Relaxed structures: InN

In InN, every In atom was replaced by Al, Sc or Ga. Each began in the structure of InN, and the atoms and the lattice relaxed within its symmetry.

ScN (F-43m), relaxed in PBEsol (our DFT code):
{"group": "F-43m", "cell": {"a": 4.841}, "sites": [["N", "4c", 0.25, 0.25, 0.25], ["Sc", "4a", 0, 0, 0]]}

ScN (F-43m), held on the lattice of InN, relaxed in PBEsol (our DFT code):
{"group": "F-43m", "cell": {"a": 4.987}, "sites": [["N", "4c", 0.25, 0.25, 0.25], ["Sc", "4a", 0, 0, 0]]}

ScN (F-43m), held on the lattice of InN, relaxed in r2SCAN (VASP):
{"group": "F-43m", "cell": {"a": 5.005}, "sites": [["N", "4c", 0.25, 0.25, 0.25], ["Sc", "4a", 0, 0, 0]]}
